Relaxed structures: Ag2Al2S3Te

In Ag2Al2S3Te, every Ag atom was replaced by K or Au. Each began in the structure of Ag2Al2S3Te, and the atoms and the lattice relaxed within its symmetry.

K2Al2S3Te (C2), relaxed in PBEsol (VASP):
{"group": "C2", "cell": {"a": 11.045, "b": 6.886, "c": 7.175, "beta": 126.21}, "sites": [["Al", "4c", 0.1358, 0.5393, 0.4014], ["K", "4c", 0.1418, 0.9972, 0.8775], ["S", "2b", 0, 0.6882, 0.5], ["S", "4c", 0.2464, 0.7894, 0.3478], ["Te", "2a", 0, 0.3625, 0]]}

K2Al2S3Te (C2), relaxed in r2SCAN (VASP):
{"group": "C2", "cell": {"a": 11.136, "b": 6.891, "c": 7.199, "beta": 125.7}, "sites": [["Al", "4c", 0.1354, 0.5397, 0.4009], ["K", "4c", 0.1415, 0.9962, 0.8777], ["S", "2b", 0, 0.6847, 0.5], ["S", "4c", 0.2476, 0.7896, 0.3531], ["Te", "2a", 0, 0.3666, 0]]}

Au2Al2S3Te (C2), unstable to distortion according to a learned potential, relaxed in PBEsol (VASP) (doubtful: two programs disagree under PBEsol):
{"group": "C2", "cell": {"a": 11.924, "b": 5.734, "c": 5.865, "beta": 116.63}, "sites": [["Al", "4c", 0.1398, 0.5233, 0.3845], ["Au", "4c", 0.1184, 0.037, 0.7383], ["S", "2b", 0, 0.708, 0.5], ["S", "4c", 0.233, 0.8095, 0.2648], ["Te", "2a", 0, 0.2548, 0]]}

Au2Al2S3Te (C2), unstable to distortion according to a learned potential, relaxed in r2SCAN (VASP) (doubtful: two programs disagree under PBEsol):
{"group": "C2", "cell": {"a": 12.098, "b": 5.759, "c": 5.999, "beta": 116.84}, "sites": [["Al", "4c", 0.137, 0.5231, 0.3906], ["Au", "4c", 0.1117, 0.0443, 0.7487], ["S", "2b", 0, 0.7074, 0.5], ["S", "4c", 0.237, 0.7967, 0.2834], ["Te", "2a", 0, 0.2666, 0]]}

K2Al2S3Te (C2), held on the lattice of Ag2Al2S3Te, relaxed in HSE06 (VASP):
{"group": "C2", "cell": {"a": 12.07, "b": 5.819, "c": 6.029, "beta": 117.46}, "sites": [["Al", "4c", 0.1293, 0.5268, 0.3835], ["K", "4c", 0.1766, 0.9908, 0.8341], ["S", "2b", 0, 0.6736, 0.5], ["S", "4c", 0.2066, 0.8546, 0.3231], ["Te", "2a", 0, 0.2845, 0]]}

K2Al2S3Te (C2), held on the lattice of Ag2Al2S3Te, relaxed in PBEsol (VASP):
{"group": "C2", "cell": {"a": 12.096, "b": 5.717, "c": 5.892, "beta": 117.01}, "sites": [["Al", "4c", 0.1278, 0.5239, 0.3811], ["K", "4c", 0.1812, 0.9908, 0.8318], ["S", "2b", 0, 0.6814, 0.5], ["S", "4c", 0.2036, 0.8623, 0.3212], ["Te", "2a", 0, 0.2672, 0]]}

K2Al2S3Te (C2), held on the lattice of Ag2Al2S3Te, relaxed in r2SCAN (VASP):
{"group": "C2", "cell": {"a": 12.029, "b": 5.789, "c": 6.024, "beta": 117.4}, "sites": [["Al", "4c", 0.1284, 0.5279, 0.383], ["K", "4c", 0.1804, 0.9875, 0.8391], ["S", "2b", 0, 0.6788, 0.5], ["S", "4c", 0.2078, 0.8549, 0.324], ["Te", "2a", 0, 0.283, 0]]}
